Relaxed structures: ZnGa2O4

In ZnGa2O4, one Zn atom in 4 was replaced by Co or Se. All runs used one cell of 28 atoms, in which the atoms and the lattice relaxed.

Co substituting for Zn in ZnGa2O4 (Fd-3m), 1 in 4, spin-polarized, relaxed in HSE06 (our DFT code):
{"group": "P-4m2", "cell": {"a": 5.896, "c": 8.339}, "sites": [["Co", "1a", 0, 0, 0], ["Ga", "4j", 0, 0.2502, 0.3752], ["Ga", "4k", 0.25, 0.5, 0.1252], ["O", "4j", 0, 0.2261, 0.6131], ["O", "4j", 0, 0.2742, 0.1373], ["O", "4k", 0.2263, 0.5, 0.3633], ["O", "4k", 0.2737, 0.5, 0.887], ["Zn", "1c", 0.5, 0.5, 0.5], ["Zn", "2g", 0, 0.5, 0.7498]]}

Co substituting for Zn in ZnGa2O4 (Fd-3m), 1 in 4, spin-polarized, relaxed in PBEsol (our DFT code):
{"group": "P-4m2", "cell": {"a": 5.896, "c": 8.338}, "sites": [["Co", "1a", 0, 0, 0], ["Ga", "4j", 0, 0.2498, 0.3749], ["Ga", "4k", 0.25, 0.5, 0.1248], ["O", "4j", 0, 0.2275, 0.6137], ["O", "4j", 0, 0.2718, 0.1358], ["O", "4k", 0.2273, 0.5, 0.3636], ["O", "4k", 0.2727, 0.5, 0.8863], ["Zn", "1c", 0.5, 0.5, 0.5], ["Zn", "2g", 0, 0.5, 0.7503]]}

Co substituting for Zn in ZnGa2O4 (Fd-3m), 1 in 4, spin-polarized, relaxed in r2SCAN (our DFT code):
{"group": "P-4m2", "cell": {"a": 5.891, "c": 8.331}, "sites": [["Co", "1a", 0, 0, 0], ["Ga", "4j", 0, 0.2501, 0.3752], ["Ga", "4k", 0.2501, 0.5, 0.1252], ["O", "4j", 0, 0.2268, 0.6134], ["O", "4j", 0, 0.2735, 0.1369], ["O", "4k", 0.2269, 0.5, 0.3636], ["O", "4k", 0.2732, 0.5, 0.8867], ["Zn", "1c", 0.5, 0.5, 0.5], ["Zn", "2g", 0, 0.5, 0.75]]}

Co substituting for Zn in ZnGa2O4 (Fd-3m), 1 in 4, spin-polarized, relaxed in r2SCAN+rVV10 (our DFT code):
{"group": "P-4m2", "cell": {"a": 5.875, "c": 8.31}, "sites": [["Co", "1a", 0, 0, 0], ["Ga", "4j", 0, 0.2501, 0.3752], ["Ga", "4k", 0.2501, 0.5, 0.1252], ["O", "4j", 0, 0.227, 0.6136], ["O", "4j", 0, 0.2733, 0.1368], ["O", "4k", 0.2271, 0.5, 0.3637], ["O", "4k", 0.2729, 0.5, 0.8865], ["Zn", "1c", 0.5, 0.5, 0.5], ["Zn", "2g", 0, 0.5, 0.75]]}

Se substituting for Zn in ZnGa2O4 (Fd-3m), 1 in 4, relaxed in HSE06 (our DFT code):
28
Lattice="0.0443 -4.2127 -4.2127 0 -4.2238 4.2238 -8.4281 0.0457 0.0457" pbc="T T T"
O -0.778 -3.375 -3.366
Ga -7.321 -3.165 -3.156
Ga -0.964 -5.233 -3.083
O -3.013 -5.337 -2.986
O -5.33 -3.038 -3.029
Se -2.445 -1.759 -1.75
O -3.013 -7.219 -1.104
O -1.111 -5.343 -1.11
O -7.262 -3.052 -1.129
O -5.379 -1.153 -1.144
Ga -0.964 -7.316 -1
Ga -3.131 -5.26 -1.027
Ga -5.32 -3.165 -1.012
Ga -7.337 -1.044 -1.034
O -0.892 -0.976 -0.967
O -5.158 -5.148 -0.915
O -3.312 -3.302 -0.83
Zn -4.178 -0.011 -0.002
Zn 0.006 -4.181 0.052
O -3.312 -5.063 0.931
O -5.191 -3.24 0.993
O -7.439 -0.977 0.96
Ga -5.32 -5.245 1.068
Ga -3.213 -3.085 1.148
O -7.262 -5.362 1.181
O -1.173 -3.028 1.205
Zn -6.328 -2.095 2.138
O -7.439 -3.273 3.256

Se substituting for Zn in ZnGa2O4 (Fd-3m), 1 in 4, relaxed in PBEsol (our DFT code):
28
Lattice="0.037 -4.215 -4.215 0 -4.223 4.223 -8.4452 0.0383 0.0383" pbc="T T T"
O -0.794 -3.358 -3.349
Ga -7.341 -3.172 -3.163
Ga -0.971 -5.233 -3.088
O -3.028 -5.336 -3
O -5.339 -3.052 -3.043
Se -2.455 -1.764 -1.754
O -3.028 -7.232 -1.104
O -1.117 -5.34 -1.108
O -7.287 -3.064 -1.13
O -5.388 -1.156 -1.147
Ga -0.971 -7.32 -1.001
Ga -3.143 -5.27 -1.038
Ga -5.339 -3.174 -1.02
Ga -7.351 -1.048 -1.039
O -0.882 -0.965 -0.955
O -5.176 -5.162 -0.93
O -3.328 -3.311 -0.841
Zn -4.186 -0.023 -0.014
Zn 0.002 -4.182 0.05
O -3.328 -5.074 0.922
O -5.206 -3.241 0.991
O -7.447 -0.985 0.964
Ga -5.339 -5.252 1.058
Ga -3.222 -3.088 1.144
O -7.287 -5.362 1.168
O -1.176 -3.036 1.196
Zn -6.34 -2.101 2.132
O -7.447 -3.268 3.247

Se substituting for Zn in ZnGa2O4 (Fd-3m), 1 in 4, relaxed in r2SCAN (our DFT code):
28
Lattice="0.0417 -4.2103 -4.2103 0 -4.2194 4.2194 -8.4333 0.043 0.043" pbc="T T T"
O -0.78 -3.367 -3.358
Ga -7.326 -3.165 -3.156
Ga -0.965 -5.229 -3.083
O -3.019 -5.33 -2.989
O -5.332 -3.041 -3.032
Se -2.446 -1.762 -1.753
O -3.019 -7.218 -1.102
O -1.112 -5.336 -1.108
O -7.271 -3.055 -1.128
O -5.381 -1.152 -1.143
Ga -0.965 -7.311 -1
Ga -3.136 -5.261 -1.032
Ga -5.328 -3.166 -1.014
Ga -7.339 -1.044 -1.035
O -0.878 -0.968 -0.959
O -5.166 -5.15 -0.921
O -3.323 -3.307 -0.833
Zn -4.184 -0.013 -0.004
Zn 0.004 -4.177 0.052
O -3.323 -5.062 0.921
O -5.197 -3.236 0.992
O -7.438 -0.98 0.962
Ga -5.328 -5.242 1.062
Ga -3.217 -3.083 1.146
O -7.271 -5.357 1.173
O -1.176 -3.029 1.199
Zn -6.331 -2.094 2.134
O -7.438 -3.266 3.248

Se substituting for Zn in ZnGa2O4 (Fd-3m), 1 in 4, relaxed in vdW-DF3-opt1 (Quantum ESPRESSO):
28
Lattice="0.0365 -4.2255 -4.2255 0 -4.2336 4.2336 -8.4679 0.0378 0.0378" pbc="T T T"
O -0.8 -3.365 -3.355
Ga -7.364 -3.179 -3.17
Ga -0.975 -5.246 -3.097
O -3.038 -5.349 -3.011
O -5.354 -3.059 -3.05
Se -2.457 -1.773 -1.764
O -3.038 -7.254 -1.107
O -1.12 -5.353 -1.11
O -7.308 -3.072 -1.132
O -5.4 -1.158 -1.149
Ga -0.975 -7.34 -1.003
Ga -3.152 -5.286 -1.043
Ga -5.353 -3.183 -1.022
Ga -7.369 -1.05 -1.04
O -0.88 -0.967 -0.958
O -5.191 -5.176 -0.933
O -3.336 -3.322 -0.847
Zn -4.204 -0.017 -0.008
Zn 0 -4.192 0.051
O -3.336 -5.09 0.921
O -5.22 -3.249 0.994
O -7.466 -0.987 0.968
Ga -5.353 -5.265 1.06
Ga -3.231 -3.098 1.145
O -7.308 -5.374 1.171
O -1.18 -3.045 1.198
Zn -6.357 -2.105 2.138
O -7.466 -3.275 3.256

Se substituting for Zn in ZnGa2O4 (Fd-3m), 1 in 4, relaxed in r2SCAN+rVV10 (our DFT code):
28
Lattice="0.0402 -4.198 -4.198 0 -4.2086 4.2086 -8.4116 0.0415 0.0415" pbc="T T T"
O -0.782 -3.352 -3.343
Ga -0.965 -5.213 -3.074
Ga -7.309 -3.156 -3.147
O -3.013 -5.315 -2.983
O -5.317 -3.034 -3.025
Se -2.44 -1.759 -1.75
O -3.013 -7.201 -1.097
O -1.11 -5.32 -1.103
O -7.254 -3.049 -1.125
O -5.366 -1.149 -1.14
Ga -0.965 -7.292 -0.996
Ga -3.128 -5.248 -1.03
Ga -5.315 -3.159 -1.011
Ga -7.32 -1.042 -1.032
O -0.874 -0.965 -0.956
O -5.154 -5.138 -0.92
O -3.315 -3.3 -0.833
Zn -4.174 -0.012 -0.003
Zn 0.004 -4.164 0.053
O -3.315 -5.051 0.918
O -5.185 -3.228 0.99
O -7.418 -0.979 0.96
Ga -5.315 -5.229 1.059
Ga -3.209 -3.076 1.142
O -7.254 -5.343 1.169
O -1.173 -3.023 1.195
Zn -6.315 -2.089 2.128
O -7.418 -3.258 3.239
